Relaxed structures: CdHg2ZnS4

In CdHg2ZnS4, a fraction x of the Hg atoms was replaced by Mg. Every composition used one cell of 16 atoms with 4 of these sites, and the atoms and the lattice relaxed.

CdHg2ZnS4 (C2), relaxed in r2SCAN (VASP):
{"group": "C2", "cell": {"a": 8.18, "b": 11.531, "c": 5.785, "beta": 134.99}, "sites": [["Cd", "2a", 0, 0, 0], ["Hg", "2a", 0, 0.4999, 0], ["Hg", "2b", 0, 0.2492, 0.5], ["S", "4c", 0.2311, 0.8682, 0.4964], ["S", "4c", 0.234, 0.6319, 0.9645], ["Zn", "2b", 0, 0.7507, 0.5]]}

Cd2MgHg3Zn2S8 (C2), relaxed in PBEsol (VASP):
{"group": "C2", "cell": {"a": 8.081, "b": 11.377, "c": 8.079, "beta": 90.0}, "sites": [["Cd", "2a", 0, 0.9983, 0], ["Cd", "2b", 0, 0.5017, 0.5], ["Hg", "2b", 0, 0.9996, 0.5], ["Hg", "4c", 0.2486, 0.7498, 0.2451], ["Mg", "2a", 0, 0.5004, 0], ["S", "4c", 0.0168, 0.1316, 0.248], ["S", "4c", 0.0172, 0.6282, 0.7564], ["S", "4c", 0.244, 0.3733, 0.0191], ["S", "4c", 0.2482, 0.3671, 0.4856], ["Zn", "4c", 0.2489, 0.7502, 0.7504]]}

CdMgHgZnS4 (C2), relaxed in r2SCAN (VASP):
{"group": "C2", "cell": {"a": 8.071, "b": 11.431, "c": 5.708, "beta": 134.99}, "sites": [["Cd", "2a", 0, 0, 0], ["Hg", "2a", 0, 0.5, 0], ["Mg", "2b", 0, 0.2502, 0.5], ["S", "4c", 0.2401, 0.8638, 0.4961], ["S", "4c", 0.2444, 0.6363, 0.9848], ["Zn", "2b", 0, 0.7495, 0.5]]}

CdMgHgZnS4 (started in C2), relaxed in PBEsol (VASP):
{"group": "I-4", "cell": {"a": 5.687, "c": 11.318}, "sites": [["Cd", "2a", 0, 0, 0], ["Hg", "2b", 0, 0, 0.5], ["Mg", "2d", 0, 0.5, 0.75], ["S", "8g", 0.2392, 0.7429, 0.1354], ["Zn", "2c", 0, 0.5, 0.25]]}

Cd2Mg3HgZn2S8 (C2), relaxed in PBEsol (VASP):
{"group": "C2", "cell": {"a": 7.994, "b": 11.275, "c": 7.992, "beta": 90.02}, "sites": [["Cd", "4c", 0.2487, 0.2499, 0.2462], ["Hg", "2b", 0, 0.5008, 0.5], ["Mg", "2a", 0, 0.9994, 0], ["Mg", "4c", 0.2473, 0.2501, 0.7502], ["S", "4c", 0.0058, 0.118, 0.7416], ["S", "4c", 0.0072, 0.6226, 0.2325], ["S", "4c", 0.2333, 0.8771, 0.4954], ["S", "4c", 0.2407, 0.3823, 0.9919], ["Zn", "2a", 0, 0.4988, 0], ["Zn", "2b", 0, 0.001, 0.5]]}

CdMg2ZnS4 (C2), relaxed in r2SCAN (VASP):
{"group": "C2", "cell": {"a": 7.971, "b": 11.303, "c": 5.636, "beta": 135.0}, "sites": [["Cd", "2a", 0, 0.0001, 0], ["Mg", "2a", 0, 0.4999, 0], ["Mg", "2b", 0, 0.75, 0.5], ["S", "4c", 0.2345, 0.3684, 0.985], ["S", "4c", 0.2493, 0.6316, 0.4837], ["Zn", "2b", 0, 0.25, 0.5]]}

CdMg2ZnS4 (started in C2), relaxed in PBEsol (VASP):
{"group": "I-4", "cell": {"a": 5.615, "c": 11.257}, "sites": [["Cd", "2a", 0, 0, 0], ["Mg", "2b", 0, 0, 0.5], ["Mg", "2d", 0, 0.5, 0.75], ["S", "8g", 0.2348, 0.252, 0.3685], ["Zn", "2c", 0, 0.5, 0.25]]}
